Relaxed structures: BiVCl6

A uniaxial stress strained BiVCl6 along [0001]. Positive strain is tensile. The atoms and the rest of the lattice relaxed, so that the only stress is the imposed one.

BiVCl6 (R-3), spin-polarized, relaxed in BEEF-vdW (VASP):
{"group": "R-3", "cell": {"a": 6.464, "c": 17.581}, "sites": [["Bi", "3a", 0, 0, 0], ["Cl", "18f", 0.0118, 0.6989, 0.422], ["V", "3b", 0, 0, 0.5]]}

BiVCl6 (R-3), spin-polarized, relaxed in LDA (SIESTA):
{"group": "R-3", "cell": {"a": 6.061, "c": 16.683}, "sites": [["Bi", "3a", 0, 0, 0], ["Cl", "18f", 0.0035, 0.6251, 0.9109], ["V", "3b", 0, 0, 0.5]]}

BiVCl6 (R-3), -2% uniaxial strain along [0001], spin-polarized, relaxed in r2SCAN (VASP):
{"group": "R-3", "cell": {"a": 6.379, "c": 16.981}, "sites": [["Bi", "3a", 0, 0, 0], ["Cl", "18f", 0.0147, 0.3661, 0.0881], ["V", "3b", 0, 0, 0.5]]}

BiVCl6 (R-3), -2% uniaxial strain along [0001], spin-polarized, relaxed in PBEsol (VASP):
{"group": "R-3", "cell": {"a": 6.287, "c": 16.813}, "sites": [["Bi", "3a", 0, 0, 0], ["Cl", "18f", 0.0133, 0.6438, 0.0884], ["V", "3b", 0, 0, 0.5]]}

BiVCl6 (R-3), -2% uniaxial strain along [0001], spin-polarized, relaxed in BEEF-vdW (VASP):
{"group": "R-3", "cell": {"a": 6.511, "c": 17.228}, "sites": [["Bi", "3a", 0, 0, 0], ["Cl", "18f", 0.0123, 0.7, 0.4215], ["V", "3b", 0, 0, 0.5]]}

BiVCl6 (R-3), -2% uniaxial strain along [0001], spin-polarized, relaxed in LDA (SIESTA):
{"group": "R-3", "cell": {"a": 6.103, "c": 16.349}, "sites": [["Bi", "3a", 0, 0, 0], ["Cl", "18f", 0.0035, 0.6242, 0.9113], ["V", "3b", 0, 0, 0.5]]}

BiVCl6 (R-3), -1% uniaxial strain along [0001], spin-polarized, relaxed in r2SCAN (VASP):
{"group": "R-3", "cell": {"a": 6.354, "c": 17.154}, "sites": [["Bi", "3a", 0, 0, 0], ["Cl", "18f", 0.0143, 0.6487, 0.0884], ["V", "3b", 0, 0, 0.5]]}

BiVCl6 (R-3), -1% uniaxial strain along [0001], spin-polarized, relaxed in PBEsol (VASP):
{"group": "R-3", "cell": {"a": 6.262, "c": 16.985}, "sites": [["Bi", "3a", 0, 0, 0], ["Cl", "18f", 0.0128, 0.3689, 0.0886], ["V", "3b", 0, 0, 0.5]]}

BiVCl6 (R-3), -1% uniaxial strain along [0001], spin-polarized, relaxed in BEEF-vdW (VASP):
{"group": "R-3", "cell": {"a": 6.487, "c": 17.404}, "sites": [["Bi", "3a", 0, 0, 0], ["Cl", "18f", 0.0121, 0.6995, 0.4218], ["V", "3b", 0, 0, 0.5]]}

BiVCl6 (R-3), -1% uniaxial strain along [0001], spin-polarized, relaxed in LDA (SIESTA):
{"group": "R-3", "cell": {"a": 6.081, "c": 16.516}, "sites": [["Bi", "3a", 0, 0, 0], ["Cl", "18f", 0.0036, 0.379, 0.9111], ["V", "3b", 0, 0, 0.5]]}

BiVCl6 (R-3), +1% uniaxial strain along [0001], spin-polarized, relaxed in r2SCAN (VASP):
{"group": "R-3", "cell": {"a": 6.308, "c": 17.501}, "sites": [["Bi", "3a", 0, 0, 0], ["Cl", "18f", 0.0137, 0.6494, 0.0889], ["V", "3b", 0, 0, 0.5]]}

BiVCl6 (R-3), +1% uniaxial strain along [0001], spin-polarized, relaxed in PBEsol (VASP):
{"group": "R-3", "cell": {"a": 6.216, "c": 17.328}, "sites": [["Bi", "3a", 0, 0, 0], ["Cl", "18f", 0.0121, 0.3674, 0.0893], ["V", "3b", 0, 0, 0.5]]}

BiVCl6 (R-3), +1% uniaxial strain along [0001], spin-polarized, relaxed in BEEF-vdW (VASP):
{"group": "R-3", "cell": {"a": 6.441, "c": 17.755}, "sites": [["Bi", "3a", 0, 0, 0], ["Cl", "18f", 0.0115, 0.6983, 0.4223], ["V", "3b", 0, 0, 0.5]]}

BiVCl6 (R-3), +1% uniaxial strain along [0001], spin-polarized, relaxed in LDA (SIESTA):
{"group": "R-3", "cell": {"a": 6.04, "c": 16.85}, "sites": [["Bi", "3a", 0, 0, 0], ["Cl", "18f", 0.0036, 0.6257, 0.9106], ["V", "3b", 0, 0, 0.5]]}

BiVCl6 (R-3), +2% uniaxial strain along [0001], spin-polarized, relaxed in r2SCAN (VASP):
{"group": "R-3", "cell": {"a": 6.287, "c": 17.674}, "sites": [["Bi", "3a", 0, 0, 0], ["Cl", "18f", 0.0135, 0.3636, 0.0891], ["V", "3b", 0, 0, 0.5]]}

BiVCl6 (R-3), +2% uniaxial strain along [0001], spin-polarized, relaxed in PBEsol (VASP):
{"group": "R-3", "cell": {"a": 6.194, "c": 17.499}, "sites": [["Bi", "3a", 0, 0, 0], ["Cl", "18f", 0.0119, 0.3666, 0.0896], ["V", "3b", 0, 0, 0.5]]}

BiVCl6 (R-3), +2% uniaxial strain along [0001], spin-polarized, relaxed in BEEF-vdW (VASP):
{"group": "R-3", "cell": {"a": 6.42, "c": 17.931}, "sites": [["Bi", "3a", 0, 0, 0], ["Cl", "18f", 0.0111, 0.3134, 0.4225], ["V", "3b", 0, 0, 0.5]]}

BiVCl6 (R-3), +2% uniaxial strain along [0001], spin-polarized, relaxed in LDA (SIESTA):
{"group": "R-3", "cell": {"a": 6.021, "c": 17.017}, "sites": [["Bi", "3a", 0, 0, 0], ["Cl", "18f", 0.0036, 0.6264, 0.9104], ["V", "3b", 0, 0, 0.5]]}

BiVCl6 (R-3), +2% uniaxial strain along [0001], other dimensions held, spin-polarized, relaxed in r2SCAN (VASP):
{"group": "R-3", "cell": {"a": 6.331, "c": 17.674}, "sites": [["Bi", "3a", 0, 0, 0], ["Cl", "18f", 0.0135, 0.6967, 0.4224], ["V", "3b", 0, 0, 0.5]]}

BiVCl6 (R-3), +2% uniaxial strain along [0001], other dimensions held, spin-polarized, relaxed in PBEsol (VASP):
{"group": "R-3", "cell": {"a": 6.239, "c": 17.499}, "sites": [["Bi", "3a", 0, 0, 0], ["Cl", "18f", 0.0151, 0.3664, 0.0895], ["V", "3b", 0, 0, 0.5]]}

BiVCl6 (R-3), +2% uniaxial strain along [0001], other dimensions held, spin-polarized, relaxed in BEEF-vdW (VASP):
{"group": "R-3", "cell": {"a": 6.465, "c": 17.931}, "sites": [["Bi", "3a", 0, 0, 0], ["Cl", "18f", 0.0081, 0.3106, 0.4224], ["V", "3b", 0, 0, 0.5]]}

BiVCl6 (R-3), +2% uniaxial strain along [0001], other dimensions held, spin-polarized, relaxed in LDA (SIESTA):
{"group": "R-3", "cell": {"a": 6.062, "c": 17.017}, "sites": [["Bi", "3a", 0, 0, 0], ["Cl", "18f", 0.0013, 0.6265, 0.9104], ["V", "3b", 0, 0, 0.5]]}
